Relaxed structures: Fe3Pt

In Fe3Pt, one Fe atom in 24 was replaced by Ti or V. All runs used one cell of 32 atoms, in which the atoms and the lattice relaxed.

Ti substituting for Fe in Fe3Pt (Pm-3m), 1 in 24, spin-polarized, relaxed in PBEsol (doubtful):
{"group": "P4/mmm", "cell": {"a": 7.351, "c": 7.363}, "sites": [["Fe", "1b", 0, 0, 0.5], ["Fe", "1c", 0.5, 0.5, 0], ["Fe", "1d", 0.5, 0.5, 0.5], ["Fe", "2e", 0, 0.5, 0.5], ["Fe", "2f", 0, 0.5, 0], ["Fe", "8s", 0, 0.2565, 0.255], ["Fe", "8t", 0.2532, 0.5, 0.2494], ["Pt", "4j", 0.2502, 0.2502, 0], ["Pt", "4k", 0.2516, 0.2516, 0.5], ["Ti", "1a", 0, 0, 0]]}

V substituting for Fe in Fe3Pt (Pm-3m), 1 in 24, spin-polarized, relaxed in PBEsol (doubtful):
{"group": "P4/mmm", "cell": {"a": 7.346, "c": 7.322}, "sites": [["Fe", "1b", 0, 0, 0.5], ["Fe", "1c", 0.5, 0.5, 0], ["Fe", "1d", 0.5, 0.5, 0.5], ["Fe", "2e", 0, 0.5, 0.5], ["Fe", "2f", 0, 0.5, 0], ["Fe", "8s", 0, 0.2479, 0.2503], ["Fe", "8t", 0.248, 0.5, 0.25], ["Pt", "4j", 0.2499, 0.2499, 0], ["Pt", "4k", 0.2497, 0.2497, 0.5], ["V", "1a", 0, 0, 0]]}
